Relaxed structures: FeF2

In FeF2, every Fe atom was replaced by Mg or Ni. Each began in the structure of FeF2, and the atoms and the lattice relaxed within its symmetry.

MgF2 (P42/mnm), held on the lattice of FeF2, relaxed in PBEsol (VASP):
{"group": "P4_2/mnm", "cell": {"a": 4.638, "c": 3.301}, "sites": [["F", "4f", 0.1947, 0.8053, 0.5], ["Mg", "2a", 0, 0, 0]]}
